Relaxed structures: YScAlN3

In YScAlN3, every Y atom was replaced by In, La or Bi. Each began in the structure of YScAlN3, and the atoms and the lattice relaxed within its symmetry.

LaScAlN3 (P3m1), relaxed in PBEsol (VASP):
{"group": "P3m1", "cell": {"a": 3.248, "c": 8.02}, "sites": [["Al", "1a", 0, 0, 0.3205], ["La", "1c", "2/3", "1/3", 0.6591], ["N", "1a", 0, 0, 0.8637], ["N", "1b", "1/3", "2/3", 0.4533], ["N", "1c", "2/3", "1/3", 0.179], ["Sc", "1b", "1/3", "2/3", 0.0244]]}

BiScAlN3 (P3m1), unstable to distortion according to a learned potential, relaxed in PBEsol (VASP):
{"group": "P3m1", "cell": {"a": 3.196, "c": 8.062}, "sites": [["Al", "1a", 0, 0, 0.3213], ["Bi", "1c", "2/3", "1/3", 0.6636], ["N", "1a", 0, 0, 0.8672], ["N", "1b", "1/3", "2/3", 0.4464], ["N", "1c", "2/3", "1/3", 0.1784], ["Sc", "1b", "1/3", "2/3", 0.0231]]}

LaScAlN3 (P3m1), held on the lattice of YScAlN3, relaxed in r2SCAN (VASP):
{"group": "P3m1", "cell": {"a": 3.194, "c": 7.759}, "sites": [["Al", "1a", 0, 0, 0.319], ["La", "1c", "2/3", "1/3", 0.658], ["N", "1a", 0, 0, 0.8658], ["N", "1b", "1/3", "2/3", 0.45], ["N", "1c", "2/3", "1/3", 0.1814], ["Sc", "1b", "1/3", "2/3", 0.0259]]}

LaScAlN3 (P3m1), held on the lattice of YScAlN3, relaxed in PBEsol (VASP):
{"group": "P3m1", "cell": {"a": 3.18, "c": 7.704}, "sites": [["Al", "1a", 0, 0, 0.3189], ["La", "1c", "2/3", "1/3", 0.6579], ["N", "1a", 0, 0, 0.867], ["N", "1b", "1/3", "2/3", 0.4497], ["N", "1c", "2/3", "1/3", 0.1807], ["Sc", "1b", "1/3", "2/3", 0.0257]]}
